Relaxed structures: Sc6RuP2

One point defect at a time was put into Sc6RuP2: Ru-on-P antisite; Sc vacancy (12-fold site); H interstitial. The perfect cell has 27 atoms. Its lattice was held, and the atoms relaxed.

Sc6RuP2 (P31m), relaxed in r2SCAN:
{"group": "P31m", "cell": {"a": 7.194, "c": 3.862}, "sites": [["P", "2b", "1/3", "2/3", 0.5002], ["Ru", "1a", 0, 0, 0.9998], ["Sc", "3c", 0, 0.4094, 0.9999], ["Sc", "3c", 0, 0.749, 0.5]]}

Sc6RuP2 (P31m), relaxed in PBEsol:
{"group": "P31m", "cell": {"a": 7.134, "c": 3.794}, "sites": [["P", "2b", "1/3", "2/3", 0.4999], ["Ru", "1a", 0, 0, 0.0002], ["Sc", "3c", 0, 0.2518, 0.5], ["Sc", "3c", 0, 0.5889, 0.0001]]}

Sc6RuP2 (P31m), relaxed in r2SCAN+D3(BJ)-ATM:
{"group": "P31m", "cell": {"a": 7.166, "c": 3.841}, "sites": [["P", "2b", "1/3", "2/3", 0.5], ["Ru", "1a", 0, 0, 0.9998], ["Sc", "3c", 0, 0.4099, 0], ["Sc", "3c", 0, 0.7489, 0.5001]]}

A neutral Ru-on-P antisite in Sc6RuP2 (P31m), 27-atom cell, relaxed in r2SCAN:
{"group": "R3", "cell": {"a": 12.46, "c": 11.587}, "sites": [["P", "3a", 0, 0, 0.5049], ["P", "3a", 0, 0, 0.8238], ["P", "9b", 0.0036, 0.6691, 0.5001], ["Ru", "3a", 0, 0, 0.1748], ["Ru", "9b", 0.0009, 0.3202, 0.9994], ["Sc", "9b", 0.0539, 0.87, 0.0033], ["Sc", "9b", 0.0548, 0.8672, 0.3372], ["Sc", "9b", 0.0625, 0.8643, 0.6585], ["Sc", "9b", 0.1621, 0.4088, 0.173], ["Sc", "9b", 0.1668, 0.4157, 0.4901], ["Sc", "9b", 0.1727, 0.4158, 0.8372]]}

A neutral Ru-on-P antisite in Sc6RuP2 (P31m), 27-atom cell, relaxed in PBEsol:
{"group": "R3", "cell": {"a": 12.357, "c": 11.381}, "sites": [["P", "3a", 0, 0, 0.5058], ["P", "3a", 0, 0, 0.8255], ["P", "9b", 0.0027, 0.668, 0.5006], ["Ru", "3a", 0, 0, 0.1685], ["Ru", "9b", 0.0021, 0.3281, 0.9996], ["Sc", "9b", 0.055, 0.8675, 0.3353], ["Sc", "9b", 0.0553, 0.867, 0.0013], ["Sc", "9b", 0.0605, 0.8636, 0.6629], ["Sc", "9b", 0.1662, 0.4125, 0.1723], ["Sc", "9b", 0.1665, 0.4155, 0.4939], ["Sc", "9b", 0.1715, 0.416, 0.8341]]}

A neutral Ru-on-P antisite in Sc6RuP2 (P31m), 27-atom cell, relaxed in r2SCAN+D3(BJ)-ATM:
{"group": "R3", "cell": {"a": 12.412, "c": 11.524}, "sites": [["P", "3a", 0, 0, 0.5045], ["P", "3a", 0, 0, 0.8239], ["P", "9b", 0.0034, 0.6688, 0.5003], ["Ru", "3a", 0, 0, 0.1751], ["Ru", "9b", 0.001, 0.3207, 0.9994], ["Sc", "9b", 0.0536, 0.8694, 0.0033], ["Sc", "9b", 0.0546, 0.8663, 0.3367], ["Sc", "9b", 0.0622, 0.8642, 0.6589], ["Sc", "9b", 0.1626, 0.4095, 0.1727], ["Sc", "9b", 0.167, 0.4158, 0.4903], ["Sc", "9b", 0.1723, 0.4157, 0.8371]]}

A neutral Sc vacancy (12-fold site) in Sc6RuP2 (P31m), 27-atom cell, relaxed in r2SCAN:
26
Lattice="7.1938 0 3.8624 -3.5969 6.23 3.8624 -3.5969 -6.23 3.8624" pbc="T T T"
Sc -0.833 -1.502 1.813
Sc 1.717 -0.029 1.813
Sc 1.44 -2.493 3.727
Sc -2.011 3.484 3.699
Sc -2.183 -3.609 3.857
Sc -2.864 0.044 3.858
Ru 0.016 -0.027 3.911
Sc 4.216 0.086 3.857
Sc 1.394 2.502 3.858
Sc 2.628 -4.551 5.734
P -0.085 -4.216 5.768
P -3.481 -1.979 5.806
P 3.694 -2.034 5.768
Sc -0.81 -1.609 5.84
Sc 1.798 -0.103 5.84
P 3.455 2.025 5.806
P -3.607 2.066 5.756
P 0.015 4.157 5.756
Sc -5.439 -0.063 5.869
Sc -0.893 1.546 5.852
Sc 2.774 4.679 5.869
Ru 3.423 -5.928 7.704
Sc -2.922 -0.036 7.729
Sc 1.492 2.513 7.729
Ru -0.048 0.083 7.757
Sc 1.618 -2.803 8.072

A neutral Sc vacancy (12-fold site) in Sc6RuP2 (P31m), 27-atom cell, relaxed in PBEsol:
26
Lattice="7.1343 0 3.7937 -3.5671 6.1785 3.7937 -3.5671 -6.1785 3.7937" pbc="T T T"
Sc -0.853 -1.503 1.784
Sc 1.728 -0.013 1.784
Sc 1.43 -2.477 3.668
Sc -1.952 3.38 3.651
Sc -2.197 -3.568 3.793
Sc -2.89 0.047 3.786
Ru -0.026 0.046 3.786
Sc 4.189 0.119 3.793
Sc 1.404 2.526 3.786
Sc 2.621 -4.54 5.579
P -0.055 -4.158 5.631
P 3.629 -2.032 5.631
P -3.471 -1.966 5.707
Sc -0.822 -1.587 5.679
Sc 1.785 -0.082 5.679
P 3.438 2.023 5.707
P -3.563 2.051 5.679
P 0.005 4.112 5.679
Sc -5.383 -0.048 5.832
Sc -0.876 1.516 5.792
Sc 2.733 4.638 5.832
Ru 3.364 -5.826 7.62
Ru 0.048 -0.083 7.636
Sc -2.885 -0.043 7.603
Sc 1.48 2.476 7.603
Sc 1.583 -2.742 7.851

A neutral Sc vacancy (12-fold site) in Sc6RuP2 (P31m), 27-atom cell, relaxed in r2SCAN+D3(BJ)-ATM:
26
Lattice="7.1663 0 3.8413 -3.5832 6.2062 3.8413 -3.5832 -6.2062 3.8413" pbc="T T T"
Sc -0.826 -1.502 1.809
Sc 1.714 -0.035 1.809
Sc 1.436 -2.487 3.714
Sc -1.999 3.463 3.677
Sc -2.173 -3.599 3.84
Sc -2.859 0.044 3.831
Sc 4.203 0.082 3.84
Sc 1.391 2.498 3.831
Ru 0.002 -0.004 3.881
Sc 2.617 -4.532 5.702
P -0.083 -4.2 5.737
P 3.679 -2.028 5.737
P -3.601 2.052 5.73
P 0.023 4.144 5.73
P -3.467 -1.974 5.772
Sc -0.805 -1.602 5.801
Sc -5.418 -0.067 5.84
Sc 1.79 -0.104 5.801
Sc -0.894 1.549 5.821
P 3.443 2.016 5.772
Sc 2.767 4.658 5.84
Ru 3.407 -5.901 7.672
Sc -2.914 -0.036 7.686
Ru -0.047 0.081 7.713
Sc 1.489 2.506 7.686
Sc 1.61 -2.789 8.015

A neutral H interstitial in Sc6RuP2 (P31m), 27-atom cell, relaxed in r2SCAN:
28
Lattice="7.1938 0 3.8624 -3.5969 6.23 3.8624 -3.5969 -6.23 3.8624" pbc="T T T"
Sc -0.856 -1.572 1.913
Sc 1.846 -0.052 1.909
Sc -0.897 1.5 2
Sc -2.168 3.74 3.698
Ru -3.597 -6.144 3.875
Sc -2.092 -3.691 3.884
Sc 1.496 -2.584 3.916
Sc -2.901 -0.058 3.858
Ru 0.184 -0.14 3.893
Sc 1.496 2.475 3.894
Sc 4.212 -0.037 3.952
Sc -0.966 1.635 5.633
P -3.649 2.056 5.694
P 0.031 4.159 5.738
P -0.045 -4.169 5.841
P -3.549 -2.147 5.848
P 3.673 -2.113 5.783
P 3.58 2.074 5.812
Sc 2.628 -4.604 5.885
Sc -0.865 -1.562 5.875
Sc 1.808 -0.041 5.953
Sc -2.983 0.045 7.649
Ru -0.299 0.307 7.691
Sc 1.394 2.616 7.682
Sc 1.508 -2.607 7.834
H 2.392 -0.676 7.755
Sc 1.765 -0.014 9.525
Sc -0.877 -1.505 9.576

A neutral H interstitial in Sc6RuP2 (P31m), 27-atom cell, relaxed in PBEsol:
28
Lattice="7.1343 0 3.7937 -3.5671 6.1785 3.7937 -3.5671 -6.1785 3.7937" pbc="T T T"
Sc -0.87 -1.565 1.863
Sc 1.827 -0.019 1.904
Sc -0.883 1.512 1.923
Sc -2.113 3.686 3.703
Sc -2.066 -3.643 3.8
Sc 1.479 -2.566 3.83
Ru 0.096 -0.104 3.811
Sc -2.894 -0.048 3.771
Sc 1.478 2.504 3.817
Sc 4.172 -0.02 3.856
Sc -0.931 1.598 5.572
P -3.588 2.048 5.603
P -3.54 -2.106 5.724
P 3.618 -2.083 5.673
Sc -0.887 -1.564 5.737
P 3.566 2.06 5.701
P 0.009 4.12 5.667
Sc 2.632 -4.579 5.784
P -0.017 -4.122 5.758
Sc 1.783 -0.013 5.796
Sc -2.956 0.037 7.547
Sc 1.478 -2.559 7.644
H 2.334 -0.656 7.592
Ru -7.08 0.024 7.582
Ru -0.26 0.181 7.583
Sc 1.408 2.58 7.562
Sc 1.78 0.004 9.375
Sc -0.893 -1.528 9.465

A neutral H interstitial in Sc6RuP2 (P31m), 27-atom cell, relaxed in r2SCAN+D3(BJ)-ATM:
28
Lattice="7.1663 0 3.8413 -3.5832 6.2062 3.8413 -3.5832 -6.2062 3.8413" pbc="T T T"
Sc -0.856 -1.567 1.899
Sc 1.84 -0.051 1.9
Sc -0.895 1.496 1.99
Sc -2.159 3.725 3.683
Sc -2.889 -0.058 3.84
Ru -3.578 -6.119 3.853
Sc -2.08 -3.67 3.863
Sc 1.49 -2.579 3.891
Ru 0.175 -0.141 3.872
Sc 4.194 -0.036 3.925
Sc 1.49 2.469 3.874
Sc -0.962 1.629 5.6
P -3.635 2.051 5.664
P 0.03 4.142 5.705
P -0.045 -4.153 5.813
P -3.536 -2.138 5.816
P 3.658 -2.104 5.751
Sc -0.863 -1.557 5.845
P 3.565 2.067 5.78
Sc 2.618 -4.584 5.854
Sc 1.804 -0.043 5.917
Sc -2.975 0.043 7.61
Ru -0.293 0.306 7.65
Sc 1.395 2.605 7.638
H 2.382 -0.678 7.712
Sc 1.5 -2.598 7.787
Sc -0.873 -1.5 9.526
Sc 1.761 -0.015 9.475
